BeBi2TiO6 (P4mm)

This crystal was derived from ZnBi2TiO6 (P4mm) by replacing Zn by Be.

We optimised the atoms and lattice with plane-wave PBE+D3(BJ) in VASP, keeping the symmetry.

Computing times, on virtual CPUs of a shared server
Method | k-points | One run
PBE+D3(BJ) (VASP) | 6×6×6 | 3.2 min on 1 CPU
One run is the wall time to compute the 10-atom cell from scratch, at fixed geometry with those k-points, plus any analysis of its bands, orbitals and charges, which differs between methods.

A machine-learned potential finds that this structure, once disturbed, distorts and gains at least 48 meV per atom. Spin-orbit coupling is left out of the properties listed below, though the crystal holds Bi.

data_BeBi2TiO6
_symmetry_space_group_name_H-M 'P4mm'
_symmetry_Int_Tables_number 99
_cell_length_a 5.151
_cell_length_b 5.151
_cell_length_c 4.542
_cell_angle_alpha 90
_cell_angle_beta 90
_cell_angle_gamma 90
loop_
_atom_site_label
_atom_site_fract_x
_atom_site_fract_y
_atom_site_fract_z
O1 0.2452 0.2452 0.2923
O2 0 0 0.7745
O3 0.5 0.5 0.8103
Ti1 0.5 0.5 0.4156
Be1 0 0 0.4305
Bi1 0 0.5 0.9764

Ti has 5 O at 1.79 to 1.94 Å; Be has 5 O at 1.56 to 1.89 Å; Bi has 8 O at 2.32 to 2.73 Å.

Property | PBE+D3(BJ)
Band gap (eV) | 1.69
Formation energy (eV/atom) | −2.018
Volume per atom (Å³) | 12.05
Harmonic-mean hole mass (m_e) | 0.59

In PBE+D3(BJ) the gap is indirect; the valence edge is mainly O p; the conduction edge is mainly Bi p.